Relaxed structures from a DFT study of Cr on Ge's site in GeO2 (P3121)

They can include metastable forms and reference structures, such as a clean host or a free molecule. Learned potentials proposed many of the starting structures, and made any amorphous part.

A periodic cell (CrGe23O48, charge +2), relaxed in r2SCAN:
72
Lattice="-4.9875 -8.6387 0 -9.9751 0 0 0 0 -11.3487" pbc="T T T"
Ge -8.6 -6.252 -11.344
O -9.247 -4.67 -10.911
O -1.768 -0.304 -10.871
O -4.179 -4.698 -10.779
O -6.744 -0.529 -10.695
O -13.63 -7.422 -10.051
O -8.828 -7.297 -9.932
O -6.317 -3.094 -9.947
O -11.232 -2.871 -9.931
Ge -10.235 -4.248 -9.525
Cr -7.705 -0.002 -9.46
Ge -2.795 0 -9.458
Ge -5.248 -4.39 -9.389
O -6.239 -5.773 -8.986
O -11.305 -5.541 -8.965
O -3.835 -1.346 -8.987
O -8.642 -1.219 -8.867
O -11.728 -8.112 -8.228
O -9.163 -3.938 -8.138
O -6.762 -8.333 -8.041
O -4.262 -3.969 -8.001
Ge -3.611 -2.387 -7.572
Ge -6.117 -6.779 -7.531
Ge -11.046 -6.519 -7.539
Ge -8.58 -2.466 -7.428
O -4.421 -6.969 -7.082
O -9.415 -6.919 -7.081
O -6.885 -2.57 -7.063
O -1.936 -2.639 -7.09
O -6.923 -6.013 -6.162
O -4.403 -1.67 -6.162
O -9.464 -1.645 -6.178
O -11.938 -6.021 -6.135
Ge -3.649 -6.256 -5.655
Ge -1.175 -1.911 -5.675
Ge -8.59 -6.24 -5.649
Ge -6.053 -1.918 -5.618
O -9.26 -4.66 -5.238
O -4.254 -4.681 -5.167
O -6.75 -0.357 -5.201
O -1.778 -0.332 -5.199
O -13.787 -7.306 -4.252
O -8.816 -7.292 -4.254
O -11.3 -2.965 -4.27
O -6.296 -2.993 -4.248
Ge -7.772 -8.635 -3.785
Ge -10.252 -4.299 -3.807
Ge -5.263 -4.337 -3.76
Ge -7.752 0 -3.783
O -6.309 -5.671 -3.294
O -11.282 -5.645 -3.321
O -8.793 -1.337 -3.313
O -3.823 -1.343 -3.317
O -11.738 -8.28 -2.365
O -6.767 -8.303 -2.369
O -9.245 -3.958 -2.397
O -4.272 -3.971 -2.329
Ge -11.04 -6.719 -1.949
Ge -6.159 -6.727 -1.89
Ge -8.634 -2.386 -1.908
Ge -3.598 -2.392 -1.921
O -9.39 -6.969 -1.406
O -4.474 -6.994 -1.386
O -6.949 -2.629 -1.429
O -1.934 -2.623 -1.405
O -11.871 -6.068 -0.502
O -6.924 -6.003 -0.474
O -9.406 -1.673 -0.48
O -4.428 -1.709 -0.492
Ge -3.591 -6.171 -0.136
Ge -6.054 -2.123 -0.029
Ge -1.128 -1.861 -0.033

A periodic cell (CrGe23O48, atomic moments summing to 1.8 μB), relaxed in r2SCAN:
72
Lattice="-4.9875 -8.6387 0 -9.9751 0 0 0 0 -11.3487" pbc="T T T"
O -9.232 -4.682 -10.862
O -4.243 -4.673 -10.864
O -6.754 -0.38 -10.866
O -1.747 -0.36 -10.863
O -13.773 -7.309 -9.954
O -6.295 -2.989 -9.951
O -8.788 -7.307 -9.946
O -11.277 -2.981 -9.943
Ge -7.744 -8.638 -9.458
Ge -10.24 -4.317 -9.457
Ge -5.254 -4.319 -9.458
Cr -7.743 -0.004 -9.458
O -6.288 -5.657 -8.972
O -11.284 -5.643 -8.962
O -8.795 -1.326 -8.952
O -3.797 -1.332 -8.97
O -11.732 -8.259 -8.06
O -6.736 -8.276 -8.053
O -9.226 -3.966 -8.053
O -4.246 -3.955 -8.054
Ge -11.087 -6.698 -7.558
Ge -6.098 -6.71 -7.566
Ge -8.601 -2.397 -7.558
Ge -3.61 -2.389 -7.566
O -9.411 -6.939 -7.078
O -4.425 -6.941 -7.075
O -6.923 -2.627 -7.074
O -1.936 -2.626 -7.075
O -11.907 -6.01 -6.152
O -6.918 -6.015 -6.162
O -9.418 -1.703 -6.153
O -4.43 -1.694 -6.163
Ge -8.592 -6.247 -5.674
Ge -3.608 -6.247 -5.671
Ge -6.104 -1.93 -5.674
Ge -1.119 -1.931 -5.671
O -9.23 -4.68 -5.188
O -4.242 -4.678 -5.185
O -6.738 -0.361 -5.188
O -1.75 -0.361 -5.187
O -13.776 -7.304 -4.269
O -8.788 -7.303 -4.271
O -11.286 -2.988 -4.268
O -6.296 -2.985 -4.269
Ge -7.748 -8.636 -3.784
Ge -10.242 -4.32 -3.785
Ge -5.254 -4.317 -3.782
Ge -7.748 0 -3.784
O -11.281 -5.655 -3.298
O -6.293 -5.651 -3.296
O -8.785 -1.335 -3.297
O -3.797 -1.333 -3.298
O -11.724 -8.277 -2.38
O -6.737 -8.275 -2.38
O -9.23 -3.96 -2.382
O -4.242 -3.955 -2.38
Ge -11.091 -6.709 -1.893
Ge -6.104 -6.707 -1.893
Ge -8.595 -2.394 -1.895
Ge -3.603 -2.389 -1.895
O -9.417 -6.947 -1.403
O -4.429 -6.94 -1.407
O -6.918 -2.635 -1.414
O -1.93 -2.625 -1.403
O -11.911 -6.012 -0.492
O -6.924 -6.014 -0.49
O -9.412 -1.701 -0.49
O -4.424 -1.695 -0.493
Ge -8.598 -6.25 -0.001
Ge -3.612 -6.243 -0.004
Ge -11.086 -1.928 -0.001
Ge -6.099 -1.94 -0.012

A periodic cell (CrGe23O48, charge -2, atomic moments summing to 3.3 μB), relaxed in r2SCAN:
72
Lattice="-4.9875 -8.6387 0 -9.9751 0 0 0 0 -11.3487" pbc="T T T"
Ge -11.081 -2.007 -11.293
Ge -6.138 -1.762 -11.335
O -4.265 -4.513 -10.953
O -6.81 -0.211 -10.929
O -9.217 -4.691 -10.825
O -1.709 -0.413 -10.836
O -8.762 -7.315 -9.962
O -13.821 -7.132 -10.033
O -11.299 -3.081 -9.901
O -6.288 -2.854 -9.932
Cr -12.923 -8.631 -9.453
Ge -7.718 -8.637 -9.457
Ge -5.258 -4.217 -9.515
Ge -10.246 -4.417 -9.402
O -11.271 -5.782 -8.983
O -6.309 -5.554 -9.014
O -3.769 -1.325 -8.952
O -8.833 -1.494 -8.879
O -6.696 -8.221 -8.079
O -4.227 -3.947 -8.092
O -11.789 -8.424 -7.984
O -9.252 -4.117 -7.968
Ge -11.118 -6.872 -7.579
Ge -6.087 -6.629 -7.624
Ge -3.592 -2.394 -7.555
Ge -8.596 -2.526 -7.515
O -9.42 -7.031 -7.079
O -4.421 -6.894 -7.116
O -1.918 -2.638 -7.056
O -6.918 -2.784 -7.004
O -11.883 -6.048 -6.187
O -6.93 -5.993 -6.202
O -4.428 -1.696 -6.158
O -9.374 -1.822 -6.069
Ge -8.605 -6.264 -5.713
Ge -13.562 -6.241 -5.698
Ge -6.113 -1.935 -5.683
Ge -11.07 -1.962 -5.639
O -9.207 -4.691 -5.182
O -4.216 -4.666 -5.196
O -6.741 -0.366 -5.18
O -1.723 -0.379 -5.18
O -13.804 -7.32 -4.31
O -8.768 -7.306 -4.286
O -11.3 -3.02 -4.237
O -6.268 -2.944 -4.232
Ge -10.223 -4.341 -3.778
Ge -5.238 -4.301 -3.791
Ge -7.767 -0.001 -3.784
Ge -2.747 -0.002 -3.783
O -11.251 -5.7 -3.337
O -6.314 -5.624 -3.332
O -8.815 -1.321 -3.26
O -3.78 -1.338 -3.284
O -11.732 -8.274 -2.386
O -6.712 -8.263 -2.385
O -9.206 -3.974 -2.372
O -4.227 -3.95 -2.382
Ge -11.102 -6.706 -1.883
Ge -6.085 -6.68 -1.927
Ge -8.577 -2.398 -1.869
Ge -3.628 -2.376 -1.851
O -4.388 -6.822 -1.496
O -9.418 -6.946 -1.405
O -6.899 -2.589 -1.378
O -1.953 -2.648 -1.36
O -11.908 -5.854 -0.564
O -6.907 -6.005 -0.508
O -9.416 -1.747 -0.453
O -4.441 -1.599 -0.489
Ge -3.613 -6.106 -0.055
Ge -8.582 -6.246 -0.011

A periodic cell (CrGe23O48, charge -2, atomic moments summing to 2 μB), relaxed in r2SCAN:
72
Lattice="-4.9875 -8.6387 0 -9.9751 0 0 0 0 -11.3487" pbc="T T T"
Ge -11.085 -1.983 -11.309
Ge -6.132 -1.805 -11.324
O -4.26 -4.522 -10.952
O -1.728 -0.394 -10.851
O -6.787 -0.249 -10.912
O -9.225 -4.685 -10.83
O -8.772 -7.308 -9.952
O -13.831 -7.138 -10.033
O -11.293 -3.049 -9.91
O -6.303 -2.908 -9.936
Ge -5.253 -4.253 -9.509
Ge -2.744 -0.001 -9.458
Cr -12.892 -8.616 -9.445
Ge -10.244 -4.384 -9.405
O -11.281 -5.737 -8.969
O -6.301 -5.591 -9.004
O -3.779 -1.336 -8.965
O -8.816 -1.483 -8.895
O -6.711 -8.247 -8.068
O -4.231 -3.958 -8.085
O -11.754 -8.394 -7.979
O -9.246 -4.098 -7.971
Ge -11.104 -6.834 -7.576
Ge -6.088 -6.659 -7.608
Ge -3.597 -2.399 -7.562
Ge -8.589 -2.508 -7.521
O -9.406 -6.993 -7.081
O -4.418 -6.921 -7.109
O -1.919 -2.637 -7.066
O -6.909 -2.754 -7.016
O -11.882 -6.032 -6.178
O -6.916 -6.006 -6.183
O -4.418 -1.7 -6.156
O -9.377 -1.798 -6.083
Ge -8.596 -6.255 -5.699
Ge -13.561 -6.245 -5.699
Ge -11.073 -1.952 -5.653
Ge -6.104 -1.931 -5.68
O -9.207 -4.684 -5.175
O -4.228 -4.676 -5.2
O -6.732 -0.364 -5.174
O -1.73 -0.372 -5.187
O -13.796 -7.315 -4.304
O -8.777 -7.308 -4.282
O -11.301 -3.006 -4.246
O -6.278 -2.958 -4.243
Ge -10.231 -4.329 -3.776
Ge -5.246 -4.311 -3.793
Ge -7.762 0.001 -3.782
Ge -2.754 -0.007 -3.786
O -11.263 -5.682 -3.327
O -6.322 -5.632 -3.328
O -8.806 -1.326 -3.267
O -3.791 -1.342 -3.29
O -11.728 -8.271 -2.385
O -6.725 -8.273 -2.383
O -9.219 -3.964 -2.367
O -4.229 -3.958 -2.389
Ge -11.098 -6.702 -1.885
Ge -6.096 -6.689 -1.922
Ge -8.577 -2.394 -1.869
Ge -3.625 -2.384 -1.861
O -4.397 -6.84 -1.498
O -9.413 -6.939 -1.407
O -6.9 -2.605 -1.381
O -1.945 -2.639 -1.378
O -11.908 -5.883 -0.551
O -6.911 -6.008 -0.502
O -9.417 -1.724 -0.462
O -4.438 -1.634 -0.486
Ge -3.62 -6.118 -0.061
Ge -8.588 -6.242 -0.004

A periodic cell (CrGe23O48, charge -1, atomic moments summing to 2.7 μB), relaxed in r2SCAN:
72
Lattice="-4.9875 -8.6387 0 -9.9751 0 0 0 0 -11.3487" pbc="T T T"
Ge -11.083 -1.996 -11.303
Ge -6.14 -1.79 -11.33
O -4.264 -4.515 -10.955
O -6.79 -0.238 -10.927
O -9.227 -4.7 -10.826
O -1.724 -0.409 -10.847
O -8.754 -7.313 -9.954
O -13.835 -7.13 -10.045
O -11.283 -3.066 -9.912
O -6.292 -2.895 -9.942
Ge -5.248 -4.238 -9.514
Ge -2.728 0 -9.457
Cr -12.896 -8.617 -9.447
Ge -10.238 -4.399 -9.398
O -11.271 -5.749 -8.965
O -6.291 -5.572 -9.001
O -3.761 -1.328 -8.959
O -8.818 -1.494 -8.889
O -6.705 -8.229 -8.071
O -4.234 -3.94 -8.088
O -11.761 -8.405 -7.965
O -9.249 -4.105 -7.965
Ge -11.111 -6.849 -7.573
Ge -6.086 -6.645 -7.614
Ge -3.601 -2.389 -7.56
Ge -8.597 -2.511 -7.523
O -9.415 -6.998 -7.072
O -4.424 -6.903 -7.106
O -1.932 -2.631 -7.058
O -6.922 -2.763 -7.006
O -11.89 -6.036 -6.18
O -6.922 -6.011 -6.19
O -4.432 -1.705 -6.159
O -9.387 -1.816 -6.08
Ge -8.596 -6.262 -5.703
Ge -13.562 -6.248 -5.696
Ge -6.114 -1.937 -5.683
Ge -11.076 -1.965 -5.648
O -9.203 -4.698 -5.171
O -4.228 -4.684 -5.191
O -6.734 -0.375 -5.168
O -1.726 -0.387 -5.182
O -13.787 -7.322 -4.308
O -8.757 -7.311 -4.284
O -11.293 -3.02 -4.247
O -6.265 -2.957 -4.244
Ge -10.222 -4.336 -3.778
Ge -5.238 -4.305 -3.791
Ge -7.758 -0.002 -3.781
Ge -2.74 -0.005 -3.787
O -11.25 -5.684 -3.325
O -6.315 -5.618 -3.325
O -8.797 -1.324 -3.263
O -3.771 -1.336 -3.287
O -11.733 -8.261 -2.389
O -6.72 -8.257 -2.389
O -9.218 -3.96 -2.374
O -4.226 -3.943 -2.393
Ge -11.107 -6.699 -1.882
Ge -6.1 -6.676 -1.926
Ge -8.58 -2.395 -1.87
Ge -3.624 -2.376 -1.859
O -4.408 -6.817 -1.502
O -9.428 -6.937 -1.402
O -6.909 -2.603 -1.38
O -1.95 -2.633 -1.373
O -11.922 -5.874 -0.562
O -6.926 -6.013 -0.511
O -9.424 -1.74 -0.467
O -4.446 -1.632 -0.497
Ge -3.627 -6.112 -0.06
Ge -8.594 -6.252 -0.004

A periodic cell (CrGe23O48, charge +1, atomic moments summing to 0.9 μB), relaxed in r2SCAN:
72
Lattice="-4.9875 -8.6387 0 -9.9751 0 0 0 0 -11.3487" pbc="T T T"
Ge -8.6 -6.251 -11.347
O -9.235 -4.673 -10.887
O -1.747 -0.33 -10.861
O -4.222 -4.697 -10.818
O -6.754 -0.44 -10.78
O -13.682 -7.333 -9.929
O -8.812 -7.307 -9.942
O -6.3 -3.033 -9.938
O -11.26 -2.927 -9.944
Ge -10.241 -4.283 -9.496
Cr -7.728 -0.002 -9.46
Ge -2.775 0 -9.458
Ge -5.256 -4.355 -9.417
O -6.273 -5.711 -8.969
O -11.289 -5.602 -8.976
O -8.695 -1.308 -8.985
O -3.819 -1.335 -8.975
O -6.738 -8.308 -8.052
O -11.74 -8.2 -8.142
O -9.205 -3.943 -8.097
O -4.248 -3.965 -8.026
Ge -11.059 -6.621 -7.564
Ge -3.61 -2.388 -7.568
Ge -6.112 -6.746 -7.54
Ge -8.596 -2.409 -7.517
O -4.427 -6.959 -7.073
O -9.406 -6.934 -7.084
O -6.911 -2.585 -7.082
O -1.935 -2.629 -7.085
O -11.919 -6.028 -6.156
O -6.924 -6.015 -6.153
O -4.42 -1.685 -6.163
O -9.445 -1.645 -6.188
Ge -3.625 -6.253 -5.664
Ge -8.596 -6.244 -5.66
Ge -6.084 -1.929 -5.651
Ge -1.144 -1.914 -5.678
O -9.25 -4.671 -5.213
O -4.241 -4.68 -5.177
O -6.743 -0.359 -5.199
O -1.766 -0.343 -5.193
O -13.774 -7.301 -4.255
O -8.812 -7.301 -4.263
O -11.286 -2.97 -4.273
O -6.301 -2.999 -4.266
Ge -7.765 -8.635 -3.785
Ge -10.244 -4.305 -3.792
Ge -5.256 -4.33 -3.773
Ge -7.743 0.001 -3.784
O -6.294 -5.667 -3.292
O -11.286 -5.639 -3.302
O -8.781 -1.339 -3.311
O -3.817 -1.337 -3.308
O -11.729 -8.278 -2.369
O -6.757 -8.291 -2.375
O -9.229 -3.958 -2.389
O -4.26 -3.962 -2.355
Ge -11.071 -6.709 -1.917
Ge -6.13 -6.723 -1.887
Ge -8.609 -2.387 -1.901
Ge -3.604 -2.39 -1.91
O -9.408 -6.954 -1.405
O -4.457 -6.995 -1.375
O -6.929 -2.618 -1.409
O -1.933 -2.625 -1.411
O -11.899 -6.055 -0.485
O -6.924 -6.012 -0.479
O -9.412 -1.683 -0.492
O -4.417 -1.696 -0.489
Ge -3.608 -6.23 -0.047
Ge -6.068 -2.018 -0.005
Ge -1.122 -1.893 -0.025

A periodic cell (CrGe53O108, charge +2), relaxed in r2SCAN:
162
Lattice="7.4813 -4.3193 -11.3487 0 8.6387 -11.3487 7.4813 4.3193 11.3487" pbc="T T T"
O 8.02 2.659 -17.515
Ge 6.332 2.395 -17.007
O 5.737 3.973 -16.526
O 6.196 1.337 -15.606
O 8.668 5.647 -15.626
O 3.692 5.669 -15.603
Ge 7.238 0.001 -15.131
Ge 4.723 4.33 -15.12
Ge 9.726 4.325 -15.141
O 8.691 2.982 -14.667
O 11.173 7.292 -14.659
O 6.187 7.33 -14.637
O 8.251 0.353 -13.722
O 5.736 4.698 -13.715
O 10.744 4.677 -13.744
Ge 8.878 1.938 -13.255
Ge 6.414 6.256 -13.262
Ge 11.364 6.25 -13.246
O 5.563 1.69 -12.759
O 3.035 6.004 -12.768
O 8.073 6.016 -12.751
O 8.057 2.618 -11.847
O 5.563 6.935 -11.84
O 10.558 6.953 -11.84
Ge 6.384 2.383 -11.363
Ge 3.942 6.514 -11.376
Ge 13.849 6.721 -11.357
Ge 8.887 6.715 -11.342
O 5.744 3.946 -10.851
O 10.727 3.99 -10.881
O 8.228 8.277 -10.867
O 8.282 -0.368 -10.804
O 13.258 8.296 -10.848
O 3.24 8.117 -10.697
O 6.194 1.328 -9.953
O 11.182 1.376 -9.97
O 3.687 5.575 -9.928
O 8.679 5.661 -9.942
O 13.723 5.695 -9.921
Ge 9.722 4.325 -9.463
Cr 2.281 8.639 -9.458
Ge 7.229 8.639 -9.457
Ge 12.216 8.639 -9.457
Ge 7.225 0.017 -9.42
Ge 4.762 4.252 -9.416
O 6.242 -1.373 -8.991
O 8.685 2.989 -8.975
O 6.17 7.316 -8.964
O 11.185 7.299 -8.979
O 3.699 2.946 -8.942
O 1.342 7.417 -8.872
O 3.243 9.161 -8.221
O 10.743 4.675 -8.065
O 13.259 8.983 -8.068
O 8.26 0.37 -8.045
O 5.754 4.682 -8.028
O 8.23 9.001 -8.049
Ge 6.367 -2.4 -7.556
Ge 8.886 1.948 -7.562
Ge 11.366 6.244 -7.573
Ge 6.405 6.253 -7.569
Ge 3.885 1.89 -7.534
Ge 1.4 6.163 -7.438
O 8.063 -2.625 -7.1
O 5.568 1.676 -7.068
O 10.557 1.693 -7.076
O 8.075 6.017 -7.085
O 13.046 6.015 -7.08
O 3.1 6.081 -7.083
O 5.559 -1.694 -6.161
O 8.059 2.631 -6.159
O 13.045 2.63 -6.154
O 10.564 6.943 -6.164
O 5.586 6.97 -6.171
O 10.517 -1.686 -6.145
O 3.069 2.621 -6.149
Ge 3.881 -1.929 -5.668
Ge 8.828 -1.923 -5.668
Ge 1.397 2.383 -5.658
Ge 6.386 2.394 -5.674
Ge 11.366 2.397 -5.671
Ge 8.89 6.705 -5.674
Ge 3.935 6.727 -5.64
O 3.26 -0.357 -5.172
O 8.211 -0.353 -5.196
O 0.768 3.968 -5.194
O 5.745 3.963 -5.195
O 10.734 3.963 -5.187
O 3.237 8.287 -5.221
O 8.253 8.273 -5.187
O 11.175 1.33 -4.275
O 6.181 1.354 -4.258
O 3.696 5.647 -4.274
O 8.684 5.655 -4.271
O 6.186 9.95 -4.277
O 1.21 1.341 -4.245
Ge 2.244 -0.004 -3.773
Ge 7.229 0.027 -3.774
Ge 12.205 -0.009 -3.795
Ge 4.753 4.321 -3.783
Ge 9.722 4.32 -3.782
Ge 7.229 8.614 -3.792
O 3.696 2.995 -3.291
O 8.684 2.986 -3.294
O 13.677 2.986 -3.306
O 6.18 7.287 -3.306
O 11.173 7.311 -3.289
O 8.667 11.633 -3.287
O 13.222 0.347 -2.39
O 8.255 0.366 -2.38
O 5.747 4.677 -2.371
O 10.736 4.677 -2.379
O 8.213 8.993 -2.371
O 3.238 0.353 -2.346
Ge 3.935 1.913 -1.925
Ge 8.89 1.934 -1.891
Ge 13.814 1.926 -1.907
Ge 6.386 6.247 -1.891
Ge 11.366 6.243 -1.894
Ge 8.828 10.563 -1.897
O 0.538 1.661 -1.398
O 5.586 1.67 -1.394
O 10.564 1.695 -1.4
O 3.069 6.017 -1.415
O 8.059 6.009 -1.405
O 5.56 10.334 -1.404
O 3.1 2.558 -0.481
O 8.076 2.622 -0.479
O 13.046 2.624 -0.484
O 10.557 6.946 -0.488
O 5.568 6.963 -0.497
O 8.063 11.264 -0.464
Ge 1.401 2.477 -0.126
Ge 6.405 2.387 0.004
Ge 11.366 2.396 0.008
Ge 3.885 6.75 -0.031
Ge 8.886 6.692 -0.003
O 5.752 3.958 0.461
O 10.741 3.964 0.498
O 8.258 8.27 0.479
O 1.342 1.223 1.307
O 6.171 1.325 1.399
O 11.185 1.342 1.415
O 8.686 5.652 1.411
Ge 9.722 4.315 1.898
Ge 4.763 4.388 1.851
Ge 7.224 8.624 1.855
O 8.678 2.98 2.377
O 3.686 3.067 2.365
O 6.193 7.312 2.389
O 8.282 9.008 3.239
O 10.729 4.65 3.314
O 5.747 4.693 3.284
Ge 8.887 1.924 3.777
Ge 3.941 2.125 3.81
Ge 6.384 6.257 3.798
O 5.563 1.704 4.275
O 10.558 1.686 4.276
O 8.057 6.021 4.283
O 8.072 2.622 5.186
Ge 6.413 2.384 5.696
O 5.734 3.942 6.147

A periodic cell (CrGe53O108, atomic moments summing to 1.8 μB), relaxed in r2SCAN:
162
Lattice="7.4813 -4.3193 -11.3487 0 8.6387 -11.3487 7.4813 4.3193 11.3487" pbc="T T T"
O 8.04 2.622 -17.504
Ge 6.364 2.389 -17.021
O 5.733 3.959 -16.536
O 6.172 1.332 -15.617
O 3.681 5.652 -15.621
O 8.669 5.654 -15.617
Ge 7.216 0.001 -15.131
Ge 4.722 4.319 -15.132
Ge 9.711 4.321 -15.131
O 8.671 2.988 -14.644
O 6.177 7.306 -14.646
O 11.165 7.307 -14.642
O 8.228 0.363 -13.728
O 5.736 4.68 -13.73
O 10.723 4.682 -13.728
Ge 8.861 1.931 -13.24
Ge 6.37 6.247 -13.243
Ge 11.356 6.249 -13.239
O 5.548 1.693 -12.752
O 3.056 6.004 -12.761
O 8.044 6.012 -12.752
O 8.041 2.625 -11.836
O 5.551 6.941 -11.84
O 10.536 6.944 -11.836
Ge 8.858 -1.924 -11.352
Ge 3.876 6.699 -11.36
Ge 6.367 2.389 -11.349
Ge 11.354 2.391 -11.349
Ge 8.861 6.71 -11.349
O 8.226 -0.356 -10.862
O 5.734 3.958 -10.863
O 10.721 3.96 -10.862
O 3.222 8.258 -10.866
O 8.227 8.278 -10.861
O 13.217 8.277 -10.861
O 8.672 -2.99 -9.954
O 3.68 5.649 -9.951
O 6.174 1.334 -9.944
O 11.161 1.336 -9.944
O 8.668 5.654 -9.944
O 13.656 5.652 -9.944
Ge 7.216 0.002 -9.457
Ge 4.723 4.319 -9.459
Ge 9.71 4.321 -9.457
Cr 2.232 8.634 -9.457
Ge 7.215 8.64 -9.458
Ge 12.206 8.639 -9.457
O 6.178 -1.333 -8.969
O 3.683 2.986 -8.97
O 8.67 2.987 -8.97
O 1.181 7.312 -8.952
O 6.175 7.306 -8.971
O 11.165 7.306 -8.97
O 8.227 0.363 -8.053
O 5.733 4.681 -8.055
O 10.721 4.682 -8.054
O 3.231 9.018 -8.059
O 8.227 9.001 -8.054
O 13.217 9.002 -8.053
Ge 6.37 -2.389 -7.565
Ge 3.873 1.93 -7.566
Ge 8.861 1.931 -7.565
Ge 1.375 6.242 -7.558
Ge 6.366 6.25 -7.566
Ge 11.355 6.25 -7.566
O 8.045 -2.622 -7.074
O 5.548 1.694 -7.077
O 10.535 1.694 -7.077
O 3.052 6.012 -7.074
O 8.041 6.013 -7.078
O 13.029 6.012 -7.076
O 5.549 -1.695 -6.162
O 10.537 -1.688 -6.154
O 3.054 2.624 -6.162
O 8.041 2.625 -6.162
O 13.029 2.625 -6.161
O 5.547 6.944 -6.162
O 10.534 6.943 -6.162
Ge 3.874 -1.93 -5.675
Ge 8.862 -1.926 -5.67
Ge 1.379 2.389 -5.674
Ge 6.366 2.391 -5.674
Ge 11.354 2.39 -5.674
Ge 3.872 6.711 -5.673
Ge 8.86 6.709 -5.675
O 3.241 -0.361 -5.188
O 8.228 -0.357 -5.186
O 0.746 3.958 -5.186
O 5.733 3.96 -5.188
O 10.721 3.959 -5.187
O 3.239 8.28 -5.188
O 8.227 8.278 -5.188
O 1.187 1.332 -4.27
O 6.173 1.335 -4.27
O 11.162 1.334 -4.269
O 3.68 5.653 -4.27
O 8.667 5.653 -4.27
O 6.174 9.972 -4.269
Ge 2.229 0 -3.784
Ge 7.216 0.002 -3.782
Ge 12.204 0.002 -3.782
Ge 4.722 4.321 -3.783
Ge 9.709 4.32 -3.783
Ge 7.215 8.638 -3.784
O 3.683 2.986 -3.297
O 8.67 2.987 -3.295
O 13.657 2.987 -3.295
O 6.176 7.305 -3.296
O 11.164 7.305 -3.296
O 8.671 11.623 -3.298
O 3.24 0.361 -2.38
O 8.227 0.363 -2.378
O 13.215 0.362 -2.378
O 5.733 4.681 -2.379
O 10.721 4.681 -2.379
O 8.228 8.997 -2.381
Ge 3.873 1.929 -1.893
Ge 8.861 1.931 -1.89
Ge 13.848 1.931 -1.891
Ge 6.367 6.249 -1.891
Ge 11.355 6.249 -1.891
Ge 8.862 10.564 -1.896
O 0.56 1.695 -1.405
O 5.547 1.693 -1.403
O 10.535 1.693 -1.402
O 3.054 6.013 -1.403
O 8.041 6.012 -1.403
O 5.549 10.331 -1.403
O 3.053 2.626 -0.492
O 8.04 2.624 -0.487
O 13.029 2.624 -0.487
O 5.547 6.944 -0.488
O 10.535 6.942 -0.488
O 8.045 11.256 -0.49
Ge 6.365 2.39 0.001
Ge 11.354 2.39 0
Ge 8.86 6.708 0
Ge 6.37 11.027 0
O 5.732 3.959 0.488
O 10.721 3.958 0.487
O 8.227 8.277 0.487
O 6.172 1.333 1.405
O 11.163 1.333 1.404
O 8.667 5.652 1.404
Ge 4.722 4.324 1.893
Ge 9.71 4.32 1.891
Ge 7.216 8.638 1.892
O 3.68 2.995 2.387
O 8.67 2.986 2.379
O 6.176 7.305 2.379
O 5.734 4.682 3.296
O 10.722 4.681 3.295
O 8.225 8.995 3.297
Ge 3.877 1.941 3.791
Ge 8.861 1.93 3.783
Ge 6.367 6.25 3.784
O 5.551 1.696 4.274
O 10.536 1.693 4.271
O 8.042 6.012 4.272
O 8.043 2.625 5.187
Ge 6.369 2.392 5.677
O 5.735 3.961 6.163
